Relaxed structures: CdGa2Te4

In CdGa2Te4, every Te atom was replaced by S or Se. Each began in the structure of CdGa2Te4, and the atoms and the lattice relaxed within its symmetry.

CdGa2S4 (I-4), relaxed in PBE (our DFT code):
{"group": "I-4", "cell": {"a": 5.644, "c": 10.368}, "sites": [["Cd", "2a", 0, 0, 0], ["Ga", "2b", 0, 0, 0.5], ["Ga", "2d", 0, 0.5, 0.75], ["S", "8g", 0.228, 0.2336, 0.6351]]}

CdGa2Se4 (I-4), relaxed in PBEsol (GPAW):
{"group": "I-4", "cell": {"a": 5.726, "c": 10.831}, "sites": [["Cd", "2a", 0, 0, 0], ["Ga", "2b", 0, 0, 0.5], ["Ga", "2d", 0, 0.5, 0.75], ["Se", "8g", 0.2226, 0.7531, 0.3601]]}
